Relaxed structures: MgC2

In MgC2, one C atom in 32 was replaced by Be or Se. All runs used one cell of 48 atoms, in which the atoms and the lattice relaxed.

Be substituting for C in MgC2 (P42/mnm), 1 in 32, relaxed in HSE06:
{"group": "Imm2", "cell": {"a": 9.732, "b": 11.052, "c": 11.681}, "sites": [["Be", "2a", 0, 0, 0.8502], ["C", "2a", 0, 0, 0.2349], ["C", "2a", 0, 0, 0.3408], ["C", "2a", 0, 0, 0.7097], ["C", "2b", 0, 0.5, 0.1948], ["C", "2b", 0, 0.5, 0.3019], ["C", "2b", 0, 0.5, 0.7012], ["C", "2b", 0, 0.5, 0.8079], ["C", "4d", 0, 0.1466, 0.9311], ["C", "4d", 0, 0.2493, 0.9764], ["C", "4d", 0, 0.2508, 0.5569], ["C", "4d", 0, 0.2607, 0.4512], ["C", "8e", 0.2351, 0.3049, 0.2241], ["C", "8e", 0.2384, 0.194, 0.2427], ["C", "8e", 0.2451, 0.4437, 0.9947], ["C", "8e", 0.2467, 0.4439, 0.5122], ["Mg", "2a", 0, 0, 0.0591], ["Mg", "2a", 0, 0, 0.5239], ["Mg", "2b", 0, 0.5, 0.5088], ["Mg", "2b", 0, 0.5, 0.9959], ["Mg", "4c", 0.2328, 0, 0.7049], ["Mg", "4c", 0.2447, 0.5, 0.7701], ["Mg", "4d", 0, 0.1989, 0.7329], ["Mg", "4d", 0, 0.2843, 0.2715], ["Mg", "8e", 0.249, 0.2483, 0.0213]]}

Be substituting for C in MgC2 (P42/mnm), 1 in 32, relaxed in PBEsol:
{"group": "Imm2", "cell": {"a": 9.672, "b": 11.029, "c": 11.577}, "sites": [["Be", "2a", 0, 0, 0.8546], ["C", "2a", 0, 0, 0.2369], ["C", "2a", 0, 0, 0.3446], ["C", "2a", 0, 0, 0.7127], ["C", "2b", 0, 0.5, 0.1949], ["C", "2b", 0, 0.5, 0.3039], ["C", "2b", 0, 0.5, 0.6984], ["C", "2b", 0, 0.5, 0.8071], ["C", "4d", 0, 0.1481, 0.9344], ["C", "4d", 0, 0.2502, 0.5571], ["C", "4d", 0, 0.2538, 0.977], ["C", "4d", 0, 0.2603, 0.4495], ["C", "8e", 0.236, 0.3048, 0.2238], ["C", "8e", 0.2391, 0.1926, 0.2425], ["C", "8e", 0.2459, 0.4432, 0.9945], ["C", "8e", 0.2478, 0.4432, 0.507], ["Mg", "2a", 0, 0, 0.061], ["Mg", "2a", 0, 0, 0.5271], ["Mg", "2b", 0, 0.5, 0.506], ["Mg", "2b", 0, 0.5, 0.9965], ["Mg", "4c", 0.2344, 0, 0.7091], ["Mg", "4c", 0.2449, 0.5, 0.7754], ["Mg", "4d", 0, 0.2014, 0.7354], ["Mg", "4d", 0, 0.2819, 0.2677], ["Mg", "8e", 0.2499, 0.2485, 0.0185]]}

Be substituting for C in MgC2 (P42/mnm), 1 in 32, relaxed in r2SCAN:
{"group": "Imm2", "cell": {"a": 9.706, "b": 11.068, "c": 11.693}, "sites": [["Be", "2a", 0, 0, 0.8498], ["C", "2a", 0, 0, 0.2343], ["C", "2a", 0, 0, 0.3404], ["C", "2a", 0, 0, 0.7094], ["C", "2b", 0, 0.5, 0.1948], ["C", "2b", 0, 0.5, 0.3021], ["C", "2b", 0, 0.5, 0.7008], ["C", "2b", 0, 0.5, 0.8076], ["C", "4d", 0, 0.1464, 0.9308], ["C", "4d", 0, 0.2492, 0.9765], ["C", "4d", 0, 0.2498, 0.5566], ["C", "4d", 0, 0.2604, 0.4508], ["C", "8e", 0.2356, 0.3048, 0.2237], ["C", "8e", 0.2391, 0.1941, 0.2439], ["C", "8e", 0.2452, 0.4437, 0.9947], ["C", "8e", 0.2465, 0.4438, 0.5123], ["Mg", "2a", 0, 0, 0.0586], ["Mg", "2a", 0, 0, 0.5234], ["Mg", "2b", 0, 0.5, 0.5085], ["Mg", "2b", 0, 0.5, 0.9956], ["Mg", "4c", 0.2338, 0, 0.7042], ["Mg", "4c", 0.245, 0.5, 0.7724], ["Mg", "4d", 0, 0.1996, 0.7332], ["Mg", "4d", 0, 0.2843, 0.2711], ["Mg", "8e", 0.2489, 0.2483, 0.0211]]}

Se substituting for C in MgC2 (P42/mnm), 1 in 32, spin-polarized, relaxed in HSE06:
{"group": "Imm2", "cell": {"a": 9.849, "b": 11.085, "c": 11.533}, "sites": [["C", "2a", 0, 0, 0.2058], ["C", "2a", 0, 0, 0.3125], ["C", "2a", 0, 0, 0.6644], ["C", "2b", 0, 0.5, 0.1929], ["C", "2b", 0, 0.5, 0.3012], ["C", "2b", 0, 0.5, 0.6923], ["C", "2b", 0, 0.5, 0.8006], ["C", "4d", 0, 0.2528, 0.0579], ["C", "4d", 0, 0.2564, 0.4473], ["C", "4d", 0, 0.2589, 0.5557], ["C", "4d", 0, 0.2605, 0.9497], ["C", "8e", 0.2461, 0.056, 0.0174], ["C", "8e", 0.2469, 0.4439, 0.9945], ["C", "8e", 0.2492, 0.3038, 0.7474], ["C", "8e", 0.2493, 0.1922, 0.7364], ["Mg", "2a", 0, 0, 0.0289], ["Mg", "2a", 0, 0, 0.4903], ["Mg", "2b", 0, 0.5, 0.4967], ["Mg", "2b", 0, 0.5, 0.9944], ["Mg", "4c", 0.2492, 0, 0.2377], ["Mg", "4c", 0.2497, 0, 0.7012], ["Mg", "4d", 0, 0.2607, 0.2539], ["Mg", "4d", 0, 0.2696, 0.7535], ["Mg", "8e", 0.2499, 0.2499, 0.5265], ["Se", "2a", 0, 0, 0.8177]]}

Se substituting for C in MgC2 (P42/mnm), 1 in 32, spin-polarized, relaxed in PBEsol:
{"group": "Imm2", "cell": {"a": 9.761, "b": 11.056, "c": 11.5}, "sites": [["C", "2a", 0, 0, 0.2076], ["C", "2a", 0, 0, 0.3155], ["C", "2a", 0, 0, 0.6673], ["C", "2b", 0, 0.5, 0.1911], ["C", "2b", 0, 0.5, 0.3007], ["C", "2b", 0, 0.5, 0.6907], ["C", "2b", 0, 0.5, 0.8003], ["C", "4d", 0, 0.2507, 0.0577], ["C", "4d", 0, 0.2546, 0.4467], ["C", "4d", 0, 0.257, 0.5564], ["C", "4d", 0, 0.2588, 0.9483], ["C", "8e", 0.2463, 0.0567, 0.0177], ["C", "8e", 0.2468, 0.4432, 0.9921], ["C", "8e", 0.2489, 0.1913, 0.7361], ["C", "8e", 0.2493, 0.304, 0.7488], ["Mg", "2a", 0, 0, 0.0313], ["Mg", "2a", 0, 0, 0.4928], ["Mg", "2b", 0, 0.5, 0.4958], ["Mg", "2b", 0, 0.5, 0.9936], ["Mg", "4c", 0.2491, 0, 0.2427], ["Mg", "4c", 0.25, 0, 0.6992], ["Mg", "4d", 0, 0.2581, 0.2536], ["Mg", "4d", 0, 0.2708, 0.7526], ["Mg", "8e", 0.2496, 0.2498, 0.525], ["Se", "2a", 0, 0, 0.8205]]}

Se substituting for C in MgC2 (P42/mnm), 1 in 32, spin-polarized, relaxed in r2SCAN:
{"group": "Imm2", "cell": {"a": 9.826, "b": 11.104, "c": 11.552}, "sites": [["C", "2a", 0, 0, 0.2053], ["C", "2a", 0, 0, 0.3121], ["C", "2a", 0, 0, 0.664], ["C", "2b", 0, 0.5, 0.1925], ["C", "2b", 0, 0.5, 0.3009], ["C", "2b", 0, 0.5, 0.692], ["C", "2b", 0, 0.5, 0.8003], ["C", "4d", 0, 0.2521, 0.058], ["C", "4d", 0, 0.2558, 0.4476], ["C", "4d", 0, 0.2583, 0.5561], ["C", "4d", 0, 0.2607, 0.9498], ["C", "8e", 0.2464, 0.0561, 0.0172], ["C", "8e", 0.2471, 0.4439, 0.9943], ["C", "8e", 0.2491, 0.3038, 0.7479], ["C", "8e", 0.2496, 0.1922, 0.7363], ["Mg", "2a", 0, 0, 0.0285], ["Mg", "2a", 0, 0, 0.4897], ["Mg", "2b", 0, 0.5, 0.4964], ["Mg", "2b", 0, 0.5, 0.9939], ["Mg", "4c", 0.249, 0, 0.2384], ["Mg", "4c", 0.2499, 0, 0.701], ["Mg", "4d", 0, 0.2604, 0.2542], ["Mg", "4d", 0, 0.2707, 0.7538], ["Mg", "8e", 0.2498, 0.2498, 0.5265], ["Se", "2a", 0, 0, 0.8176]]}
